SrCuSBr (P4/nmm)

SrCuSBr was built from SrCuSF (P4/nmm) by replacing F by Br.

Method
We optimised the atoms and lattice with plane-wave HSE06 in VASP, keeping the symmetry. We then ran all-electron LDA+SOC (FLEUR) on the result. For comparison we relaxed it with r2SCAN (VASP).

Computing times, on virtual CPUs of a shared Intel Xeon server
Method | k-points | One run
HSE06 (VASP) | 4×4×2 | not given
r2SCAN (VASP) | 6×6×3 | not given
LDA+SOC (FLEUR) | 6×6×3 | 11 min on 4 CPUs
TPSS (Quantum ESPRESSO) | 6×6×3 | not given
OFR2 (VASP) | 6×6×3 | not given
CAM-B3LYP (VASP) | 3×3×2 | not given
One run is the wall time to compute the 8-atom cell from scratch, at fixed geometry with those k-points, plus any analysis of its bands, orbitals and charges, which differs between methods. Semilocal runs correct the energies, forces and stresses of HSE06 (VASP) for a coarse k-mesh, and a single run's time leaves them out.

A machine-learned potential finds that this structure, once disturbed, distorts and gains at least 197 meV per atom. The formation energy's elemental references include the Br2 molecule and the S8 molecule. The HSE06 k-mesh is coarse, which can put its gap about 0.05 eV off.

Properties
Property | HSE06 | r2SCAN | LDA+SOC
Band gap (eV) | 1.74 | 0.62 | 0.25
Formation energy (eV/atom) | −1.326 | −1.384 | n/a
Volume per atom (Å³) | 23.59 | 23.41 | n/a
Harmonic-mean electron mass (m_e) | n/a | 0.360 | n/a

In HSE06 the gap is indirect; the conduction edge is mainly Cu s. CAM-B3LYP typically makes a semiconductor's gap 2.5 eV too wide. The hybrid CAM-B3LYP in the program VASP disagrees on the band gap, giving 4.47 eV.

Stability
At 0 K, PBEsol in the program Quantum ESPRESSO finds a vibration that is very soft or unstable.

Structure
Tetragonal, P4/nmm (No. 129, origin choice 1), with a = 4.712 Å, c = 8.500 Å
Br 2b (0, 0, 1/2)
S 2c (0, 1/2, 0.098)
Cu 2a (0, 0, 0)
Sr 2c (1/2, 0, 0.272)